Relaxed structures: TaSiC2

The amount of As in TaSiC2 was varied, by putting it in place of one C atom (next to 3 Si and 1 Ta) in cells of 36, 16 and 8 atoms. In each cell the atoms and the lattice relaxed.

TaSiC2 (P3m1), relaxed in MS2 (GPAW):
{"group": "P3m1", "cell": {"a": 3.196, "c": 5.533}, "sites": [["C", "1a", 0, 0, 0.3457], ["C", "1c", "2/3", "1/3", 0.9001], ["Si", "1a", 0, 0, 0.9971], ["Ta", "1c", "2/3", "1/3", 0.5071]]}

As substituting for C (next to 3 Si and 1 Ta) in TaSiC2 (P3m1), 5.56% As, relaxed in PBEsol (VASP):
{"group": "R3m", "cell": {"a": 9.676, "c": 16.694}, "sites": [["As", "3a", 0, 0, 0.1665], ["C", "3a", 0, 0, 0.5218], ["C", "3a", 0, 0, 0.8685], ["C", "9b", 0.2105, 0.4209, 0.6688], ["C", "9b", 0.2161, 0.108, 0.6737], ["C", "9b", 0.2213, 0.4426, 0.0062], ["C", "18c", 0.0015, 0.3371, 0.1892], ["Si", "9b", 0.2083, 0.4166, 0.8938], ["Si", "9b", 0.2166, 0.4333, 0.554], ["Si", "9b", 0.2194, 0.1097, 0.5578], ["Ta", "3a", 0, 0, 0.0098], ["Ta", "3a", 0, 0, 0.3915], ["Ta", "3a", 0, 0, 0.7345], ["Ta", "18c", 0.0035, 0.3339, 0.3932]]}

As substituting for C (next to 3 Si and 1 Ta) in TaSiC2 (P3m1), 12.5% As, relaxed in PBEsol (VASP):
16
Lattice="-3.2444 -0.043 -5.6284 3.2444 -0.043 -5.6284 3.2444 -5.6745 -0.0432" pbc="T T T"
Ta 3.244 -3.817 -9.12
Ta 1.566 -1.049 -8.365
As 3.244 -3.818 -6.59
C -1.637 -0.994 -6.187
C 1.637 -0.994 -6.187
C 0 -3.845 -5.935
Si 0 -1.875 -5.671
Si 3.244 -1.762 -5.57
Si 1.545 -4.929 -5.516
Si 4.943 -4.929 -5.516
C 1.803 -4.818 -3.652
C 4.686 -4.818 -3.652
C 3.244 -1.963 -3.738
C 0 -1.712 -3.692
Ta 1.678 -1.006 -2.737
Ta 3.244 -3.712 -2.644

As substituting for C (next to 3 Si and 1 Ta) in TaSiC2 (P3m1), 25% As, relaxed in PBEsol (VASP):
8
Lattice="3.3055 0 0 -1.6528 2.8627 0 0 0 11.9261" pbc="T T T"
C 1.653 0.954 1.804
Ta 0 1.908 2.652
As 0 1.908 5.171
Si 1.653 0.954 6.481
C 1.653 0.954 8.312
Ta 0 1.908 9.135
C 0 1.908 11.278
Si 1.653 0.954 11.817

As substituting for C (next to 3 Si and 1 Ta) in TaSiC2 (P3m1), 25% As, relaxed in PBE (GPAW):
8
Lattice="3.3398 0 0 -1.6699 2.8924 0 0 0 11.9927" pbc="T T T"
C 1.67 0.964 1.817
Ta 0 1.928 2.666
As 0 1.928 5.211
Si 1.67 0.964 6.512
C 1.67 0.964 8.356
Ta 0 1.928 9.181
C 0 1.928 11.337
Si 1.67 0.964 11.887

As substituting for C (next to 3 Si and 1 Ta) in TaSiC2 (P3m1), 25% As, relaxed in MS2 (GPAW):
8
Lattice="3.3141 0 0 -1.657 2.8701 0 0 0 11.9158" pbc="T T T"
C 1.657 0.957 1.802
Ta 0 1.913 2.661
As 0 1.913 5.187
Si 1.657 0.957 6.458
C 1.657 0.957 8.288
Ta 0 1.913 9.121
C 0 1.913 11.272
Si 1.657 0.957 11.812
